Relaxed structures: SnZnSe2

A second layer was laid on a sheet of SnZnSe2, in different stackings. The atoms and the in-plane lattice relaxed, and the threefold axis kept the layers from sliding.

A sheet of SnZnSe2, unstable to distortion according to a learned potential, relaxed in PBE+D3(BJ):
4
Lattice="3.9943 0 0 -1.9972 3.4592 0 0 0 17.9152" pbc="T T F"
Se 1.997 1.153 6.483
Sn 0 0 7.973
Zn 0 0 10.792
Se 1.997 1.153 11.386

A sheet of SnZnSe2, two layers, parallel, Se over Se, relaxed in PBE+D3(BJ):
8
Lattice="3.9913 0 0 -1.9956 3.4566 0 0 0 26.4989" pbc="T T F"
Se 1.996 1.152 6.538
Sn 0 0 8.025
Zn 0 0 10.834
Se 1.996 1.152 11.437
Se 1.996 1.152 15.06
Sn 0 0 16.552
Zn 0 0 19.366
Se 1.996 1.152 19.962

A sheet of SnZnSe2, two layers, parallel, Se over Zn, relaxed in PBE+D3(BJ):
8
Lattice="4.0023 0 0 -2.0011 3.4661 0 0 0 25.7989" pbc="T T F"
Se 2.001 1.155 6.536
Sn 0 0 8.016
Zn 0 0 10.822
Se 2.001 1.155 11.403
Se 0 0 14.387
Sn 0 2.311 15.866
Zn 0 2.311 18.679
Se 0 0 19.266

A sheet of SnZnSe2, two layers, parallel, Se over a hollow, relaxed in PBE+D3(BJ):
8
Lattice="3.9974 0 0 -1.9987 3.4618 0 0 0 25.7989" pbc="T T F"
Se 1.999 1.154 6.523
Sn 0 0 8.006
Zn 0 0 10.809
Se 1.999 1.154 11.401
Se 0 2.308 14.391
Sn 1.999 1.154 15.875
Zn 1.999 1.154 18.688
Se 0 2.308 19.281

A sheet of SnZnSe2, two layers, turned 180°, Se over Se, relaxed in PBE+D3(BJ):
8
Lattice="3.9913 0 0 -1.9957 3.4566 0 0 0 26.4989" pbc="T T F"
Se 1.996 1.152 6.541
Sn 0 0 8.027
Zn 0 0 10.833
Se 1.996 1.152 11.436
Se 1.996 1.152 15.06
Sn 0 2.304 16.551
Zn 0 2.304 19.365
Se 1.996 1.152 19.961
